Monoclinic SrLaCuSe3 from first principles

The starting structure is a calculated one from the Alexandria database (agm005033382).

We optimised the atoms and lattice with plane-wave HSE06, keeping the symmetry. We then ran r2SCAN+SOC and the hybrid HISS+SOC on the result. For comparison we relaxed it with r2SCAN.

Computing times, on virtual CPUs of a shared Intel Xeon server
Method | k-points | One run
HSE06 | 3×6×3 | 2.3 min on 4 CPUs
r2SCAN | 3×6×3 | 1.8 min on 2 CPUs
r2SCAN+SOC | 3×6×3 | 98 s on 4 CPUs
HISS+SOC | 2×4×2 | 9.3 min on 6 CPUs
One run is the wall time to compute the 12-atom cell from scratch, at fixed geometry with those k-points, plus any analysis of its bands, orbitals and charges, which differs between methods. Semilocal runs correct the energies, forces and stresses of HISS+SOC for a coarse k-mesh, and a single run's time leaves them out.

HISS is a doubly range-separated hybrid on PBE, with exact exchange only at middle range.

The crystal is monoclinic (P21/m). Its primitive cell in POSCAR format:
SrLaCuSe3
1.0
8.8556 0 0.0125
0 4.1909 0
-1.7631 0 8.9458
Cu Se Sr La
2 6 2 2
Direct
0.0806 0.75 0.582
0.9194 0.25 0.418
0.102 0.75 0.8602
0.898 0.25 0.1398
0.5779 0.75 0.836
0.4221 0.25 0.164
0.7939 0.75 0.5008
0.2061 0.25 0.4992
0.1729 0.75 0.2302
0.8271 0.25 0.7698
0.6677 0.75 0.1779
0.3323 0.25 0.8221

Method | Band gap (eV) | Formation energy (eV/atom) | Volume per atom (Å³) | Harmonic-mean electron mass (m_e)
HSE06 | 1.54 | −1.787 | 27.67 | n/a
r2SCAN | 0.89 | −1.806 | 27.64 | 0.542
r2SCAN+SOC | 0.94 | n/a | n/a | 0.546
HISS+SOC | 1.81 | n/a | n/a | 0.462

In HSE06 the gap is nearly direct.

A sample of this composition has been made, with a cell that fits Pnma (quoted by Habibullayev et al., 2023).

At 0 K, PBEsol in a DFT program finds no imaginary vibration at the zone centre.